Relaxed structures: Li2CdSnS4

Biaxial strain was applied to Li2CdSnS4 in the (010) plane. Positive strain is tensile. The atoms and the rest of the lattice relaxed, so that the only stress is the imposed one.

Li2CdSnS4 (Pmn21), relaxed in r2SCAN (VASP):
{"group": "Pmn2_1", "cell": {"a": 8.005, "b": 6.978, "c": 6.531}, "sites": [["Cd", "2a", 0, 0.1591, 0.8053], ["Li", "4b", 0.2487, 0.3307, 0.3052], ["S", "2a", 0, 0.1577, 0.1976], ["S", "2a", 0, 0.815, 0.6753], ["S", "4b", 0.2404, 0.6616, 0.1792], ["Sn", "2a", 0, 0.8296, 0.3075]]}

Li2CdSnS4 (Pmn21), -1.5% biaxial strain in the (010) plane, relaxed in r2SCAN (VASP):
{"group": "Pmn2_1", "cell": {"a": 7.886, "b": 7.083, "c": 6.433}, "sites": [["Cd", "2a", 0, 0.1572, 0.8026], ["Li", "4b", 0.2467, 0.3307, 0.3033], ["S", "2a", 0, 0.151, 0.199], ["S", "2a", 0, 0.8171, 0.6797], ["S", "4b", 0.2417, 0.658, 0.1797], ["Sn", "2a", 0, 0.8274, 0.3072]]}

Li2CdSnS4 (Pmn21), -1.5% biaxial strain in the (010) plane, relaxed in PBE (GPAW):
{"group": "Pmn2_1", "cell": {"a": 7.936, "b": 7.151, "c": 6.493}, "sites": [["Cd", "2a", 0, 0.1559, 0.8024], ["Li", "4b", 0.2469, 0.3309, 0.3043], ["S", "2a", 0, 0.1516, 0.1965], ["S", "2a", 0, 0.8183, 0.6791], ["S", "4b", 0.2427, 0.6588, 0.1806], ["Sn", "2a", 0, 0.8287, 0.3067]]}

Li2CdSnS4 (Pmn21), +1.5% biaxial strain in the (010) plane, relaxed in r2SCAN (VASP):
{"group": "Pmn2_1", "cell": {"a": 8.126, "b": 6.874, "c": 6.629}, "sites": [["Cd", "2a", 0, 0.1609, 0.8065], ["Li", "4b", 0.2497, 0.3283, 0.3081], ["S", "2a", 0, 0.1627, 0.195], ["S", "2a", 0, 0.8131, 0.6707], ["S", "4b", 0.2393, 0.6638, 0.1793], ["Sn", "2a", 0, 0.8304, 0.3073]]}

Li2CdSnS4 (Pmn21), +1.5% biaxial strain in the (010) plane, relaxed in PBE (GPAW):
{"group": "Pmn2_1", "cell": {"a": 8.178, "b": 6.95, "c": 6.69}, "sites": [["Cd", "2a", 0, 0.1582, 0.8076], ["Li", "4b", 0.2492, 0.3301, 0.3067], ["S", "2a", 0, 0.1628, 0.1936], ["S", "2a", 0, 0.8138, 0.6713], ["S", "4b", 0.2405, 0.6655, 0.1804], ["Sn", "2a", 0, 0.8317, 0.3078]]}

Li2CdSnS4 (Pmn21), +3% biaxial strain in the (010) plane, relaxed in r2SCAN (VASP):
{"group": "Pmn2_1", "cell": {"a": 8.246, "b": 6.785, "c": 6.727}, "sites": [["Cd", "2a", 0, 0.1592, 0.8105], ["Li", "4b", 0.2496, 0.6672, 0.8075], ["S", "2a", 0, 0.1698, 0.1948], ["S", "2a", 0, 0.8088, 0.6673], ["S", "4b", 0.2386, 0.6706, 0.1791], ["Sn", "2a", 0, 0.8335, 0.3086]]}

Li2CdSnS4 (Pmn21), +3% biaxial strain in the (010) plane, relaxed in PBE (GPAW):
{"group": "Pmn2_1", "cell": {"a": 8.298, "b": 6.86, "c": 6.789}, "sites": [["Cd", "2a", 0, 0.1586, 0.8099], ["Li", "4b", 0.2499, 0.3297, 0.3072], ["S", "2a", 0, 0.1675, 0.1922], ["S", "2a", 0, 0.8115, 0.6676], ["S", "4b", 0.2397, 0.6688, 0.181], ["Sn", "2a", 0, 0.8327, 0.3084]]}

Li2CdSnS4 (Pmn21), +3% biaxial strain in the (010) plane, other dimensions held, relaxed in r2SCAN (VASP):
{"group": "Pmn2_1", "cell": {"a": 8.246, "b": 6.975, "c": 6.727}, "sites": [["Cd", "2a", 0, 0.157, 0.8077], ["Li", "4b", 0.2498, 0.3318, 0.3065], ["S", "2a", 0, 0.1612, 0.1936], ["S", "2a", 0, 0.8144, 0.6677], ["S", "4b", 0.2387, 0.6697, 0.1823], ["Sn", "2a", 0, 0.8331, 0.3079]]}

Li2CdSnS4 (Pmn21), +3% biaxial strain in the (010) plane, other dimensions held, relaxed in PBE (GPAW):
{"group": "Pmn2_1", "cell": {"a": 8.298, "b": 7.047, "c": 6.789}, "sites": [["Cd", "2a", 0, 0.1563, 0.8077], ["Li", "4b", 0.2492, 0.3298, 0.306], ["S", "2a", 0, 0.16, 0.1917], ["S", "2a", 0, 0.8162, 0.668], ["S", "4b", 0.2396, 0.669, 0.1836], ["Sn", "2a", 0, 0.8329, 0.3078]]}
